Computed properties of LiPO2 (P4mm)

LiPO2 was modelled from CuSbO2 (P4mm; itself made from PbO by substitution) by replacing Cu by Li, then replacing Sb by P.

Method
Structure relaxed by rev-vdW-DF2 in the program VASP. Also run on that structure: G0W0@PBE (ABINIT) and r2SCAN (GPAW).

Computing times, on virtual CPUs of a shared server
Method | k-points | One run
rev-vdW-DF2 (VASP) | 7×7×7 | not given
r2SCAN (GPAW) | 7×7×7 | 58 s on 2 CPUs
HSE06@PBE (GPAW) | 4×4×4 | 28 s on 2 CPUs
G0W0@PBE (ABINIT) | 3×3×3 | not given
One run is the wall time to compute the 4-atom cell from scratch, at fixed geometry with those k-points, plus any analysis of its bands, orbitals and charges, which differs between methods.

A machine-learned potential finds that this structure, once disturbed, distorts and gains at least 414 meV per atom. The G0W0@PBE k-mesh misses a band edge, which was reached by a step of 0.28 eV along the rev-vdW-DF2 bands. The formation energy's elemental references include orthorhombic P. In rev-vdW-DF2, the valence edge lies off the points of symmetry and was only roughly located, which at times puts the hole mass 10% or more off.

Structure
The crystal is tetragonal (P4mm). Its primitive cell in fractional coordinates:
a, b, c = 3.385, 3.385, 3.868 Å; α, β, γ = 90°, 90°, 90°
O 0.5 0 0.9867
O 0 0.5 0.9867
Li 0.5 0.5 0.2129
P 0 0 0.8137

Li has 4 O at 1.90 Å; P has 4 O at 1.82 Å.

Stability
At 0 K, rev-vdW-DF2 finds it unstable, with imaginary vibration at the zone centre (down to 320i cm⁻¹).

Properties
Property | Method and value
Band gap (eV) | rev-vdW-DF2 gives 0.60, G0W0@PBE gives 1.61, r2SCAN gives 0.92
Formation energy (eV/atom) | rev-vdW-DF2 gives −1.493
Volume per atom (Å³) | rev-vdW-DF2 gives 11.08
Harmonic-mean electron mass (m_e) | rev-vdW-DF2 gives 0.554, r2SCAN gives 0.556
Harmonic-mean hole mass (m_e) | rev-vdW-DF2 gives 0.89, r2SCAN gives 0.92
Highest TO phonon at Γ (cm⁻¹) | rev-vdW-DF2 gives 587

In rev-vdW-DF2 the gap is indirect; the conduction edge is mainly P p.